Crystal record: LaTaN2F2 (Cmc21)

The starting structure is that of LaTaO4 (Cmc2_1), with O replaced by equal parts of N and F in one ordered arrangement.

Method
The geometry is from PBE (Quantum ESPRESSO, 80 Ry cutoff) under symmetry constraints. Values from the machine-learned potential SevenNet-l3i5 follow a separate relaxation.

Computing times, on virtual CPUs of a shared server
Method | k-points | One run
PBE (Quantum ESPRESSO) | 6×6×4 | 7.3 min on 8 CPUs
SevenNet-l3i5 | n/a | under 1 s on 1 CPU
One run is the wall time to compute the 12-atom cell from scratch, at fixed geometry with those k-points, plus any analysis of its bands, orbitals and charges, which differs between methods.

In PBE, the valence edge lies off the points of symmetry and was only roughly located, which at times puts the hole mass 10% or more off.

Structure
The crystal is orthorhombic (Cmc21). Its primitive cell in POSCAR format:
LaTaN2F2
1.0
1.924 -7.5305 0
1.924 7.5305 0
0 0 6.2054
N F La Ta
4 4 2 2
Direct
0.9347 0.0653 0.7822
0.0653 0.9347 0.2822
0.7032 0.2968 0.3936
0.2968 0.7032 0.8936
0.4555 0.5445 0.0793
0.5445 0.4555 0.5793
0.6421 0.3579 0.9365
0.3579 0.6421 0.4365
0.8394 0.1606 0.1353
0.1606 0.8394 0.6353
0.5949 0.4051 0.2397
0.4051 0.5949 0.7397

La has 4 F at 2.62 to 2.70 and 4 N at 2.52 to 2.62 Å; Ta has 3 F at 2.01 to 2.32 and 3 N at 1.89 to 1.99 Å.

Stability
At 0 K, SevenNet-l3i5 finds no imaginary vibration in a supercell of 24 atoms.

Properties
Band gap (eV): PBE gives 2.30
Formation energy (eV/atom): PBE gives −2.192, SevenNet-l3i5 gives −2.218
Volume per atom (Å³): PBE gives 14.98, SevenNet-l3i5 gives 15.05
Bulk modulus (GPa): SevenNet-l3i5 gives 75
Harmonic-mean electron mass (m_e): PBE gives 1.414
Harmonic-mean hole mass (m_e): PBE gives 1.67

In PBE the gap is indirect; the valence edge is mainly N p; the conduction edge is mainly Ta d and La f.